Computed properties of Na2Ni3Se4 (Fmmm)

Na2Ni3Se4 was built from Cs2Pd3Se4 (Fmmm) by replacing Cs by Na, then replacing Pd by Ni.

How was it computed?
Our DFT code relaxed the cell in r2SCAN, with our DFT code's soft PAW datasets, plane waves to 500 eV, Gaussian smearing of 0.02 eV. A copy was also relaxed with the hybrid HSE06 (VASP) and PBEsol (our DFT code).

Computing times, on virtual CPUs of a shared AMD EPYC server
Method | k-points | One run
r2SCAN (our DFT code) | 6×6×6 | 76 s on 1 CPU
PBEsol (our DFT code) | 6×6×6 | 68 s on 1 CPU
r2SCAN+rVV10 (our DFT code) | 6×6×6 | 64 s on 1 CPU
PBE0 (VASP) | 3×3×3 | not given
HSE06 (VASP) | 3×3×3 | not given
One run is the wall time to compute the 9-atom cell from scratch, at fixed geometry with those k-points, plus any analysis of its bands, orbitals and charges, which differs between methods. Semilocal runs correct the energies, forces and stresses of PBE0 (VASP) and HSE06 (VASP) for a coarse k-mesh, and a single run's time leaves them out.

The properties listed below are for a state with no moment on Ni. The HSE06 k-mesh is coarse, which can put its gap about 0.05 eV off.

Where are the atoms?
The crystal is orthorhombic (Fmmm). Its primitive cell in POSCAR format:
Na2Ni3Se4
1.0
0 5.4614 6.0531
2.7691 0 6.0531
2.7691 5.4614 0
Se Ni Na
4 3 2
Direct
0.284 0.9729 0.0271
0.716 0.0271 0.9729
0.9729 0.284 0.716
0.0271 0.716 0.284
0 0 0
0 0 0.5
0.5 0.5 0
0.3559 0.3559 0.6441
0.6441 0.6441 0.3559

What does the calculation predict?
Band gap (eV): r2SCAN gives 0.18, HSE06 gives 1.14, PBEsol gives 0.00
Formation energy (eV/atom): r2SCAN gives −0.619, HSE06 gives −0.745, PBEsol gives −0.520
Volume per atom (Å³): r2SCAN gives 20.34, HSE06 gives 20.72, PBEsol gives 19.52
Bulk modulus (GPa): PBEsol gives 31
Harmonic-mean electron mass (m_e): HSE06 gives 0.525
Harmonic-mean hole mass (m_e): HSE06 gives 0.73

PBE0 typically makes a semiconductor's gap 0.5 eV too wide. The hybrid PBE0 in the program VASP disagrees on the band gap, giving 1.77 eV.

What is known of its stability?
At 0 K, r2SCAN finds no imaginary vibration at the zone centre, though the machine-learned potential MACE-MPA-0 finds almost no stiffness against one strain.